Relaxed structures: YAuSi

One point defect at a time was put into YAuSi: Si-on-Au antisite; O interstitial; H interstitial. The perfect cell has 24 atoms. Its lattice was held, and the atoms relaxed.

A neutral Si-on-Au antisite in YAuSi (Pnma), 24-atom cell, relaxed in PBEsol:
24
Lattice="-7.035 4.2253 0 7.035 4.2253 0 0 -4.2253 -7.7198" pbc="T T T"
Au 4.792 1.056 -7.122
Si -5.12 1.056 -6.968
Si -1.935 1.056 -7.03
Si 2.053 1.056 -6.959
Y -0.059 -1.006 -6.203
Y -0.059 3.119 -6.203
Y -3.563 3.076 -5.449
Y 3.472 3.262 -5.449
Si -1.544 1.056 -4.603
Si 5.535 1.056 -4.646
Au -5.764 1.056 -4.463
Au 1.39 1.056 -4.459
Au -1.303 3.168 -3.26
Au 5.732 3.17 -3.26
Si -5.552 3.166 -3.098
Si 1.483 3.172 -3.098
Y -3.489 1.056 -2.319
Y 3.564 1.056 -2.345
Y 0.022 1.056 -1.515
Y 0.02 5.282 -1.49
Si 5.004 3.09 -0.722
Si -2.031 3.248 -0.722
Au -4.841 3.188 -0.625
Au 2.194 3.15 -0.625

A neutral O interstitial in YAuSi (Pnma), 24-atom cell, relaxed in PBEsol:
25
Lattice="-7.035 4.2253 0 7.035 4.2253 0 0 -4.2253 -7.7198" pbc="T T T"
Au 4.964 1.056 -7.233
Au -2.289 1.056 -7.142
Si 1.812 1.056 -6.961
Si -5.106 1.056 -6.948
Y -0.095 -1.047 -6.244
Y -0.095 3.16 -6.244
Y 3.424 3.036 -5.38
Y -3.611 3.302 -5.38
Si -1.684 1.056 -4.682
Si 5.62 1.056 -4.655
Au -5.595 1.056 -4.499
Au 0.957 1.056 -4.402
O 3.872 1.056 -4.447
Au -1.242 -1.042 -3.309
Au -1.242 3.155 -3.309
Si -5.502 3.148 -3.073
Si 1.533 3.19 -3.073
Y -3.458 1.056 -2.351
Y 3.494 1.056 -2.34
Y 0.026 5.282 -1.558
Y 0.074 1.056 -1.518
Si -2.018 3.182 -0.838
Si 5.017 3.156 -0.838
Au -4.793 3.159 -0.583
Au 2.242 3.179 -0.583

A neutral H interstitial in YAuSi (Pnma), 24-atom cell, relaxed in PBEsol:
25
Lattice="-7.035 4.2253 0 7.035 4.2253 0 0 -4.2253 -7.7198" pbc="T T T"
Au 4.806 1.056 -7.169
Au -2.259 1.056 -7.147
Si -5.088 1.056 -6.949
Si 1.94 1.056 -6.942
Y -0.089 -1.072 -6.237
Y -0.089 3.185 -6.237
Y 3.44 3.121 -5.388
Y -3.595 3.217 -5.388
Si -1.564 1.056 -4.668
Si 5.582 1.056 -4.642
Au -5.685 1.056 -4.485
Au 1.139 1.056 -4.464
H 3.803 1.056 -4.492
Au -1.324 3.174 -3.29
Au 5.711 3.164 -3.29
Si -5.521 3.166 -3.088
Si 1.514 3.172 -3.088
Y -3.467 1.056 -2.362
Y 3.543 1.056 -2.371
Y 0.049 1.056 -1.524
Y 0.035 5.282 -1.538
Si -2.003 3.172 -0.814
Si 5.032 3.166 -0.814
Au -4.805 3.166 -0.603
Au 2.23 3.172 -0.603
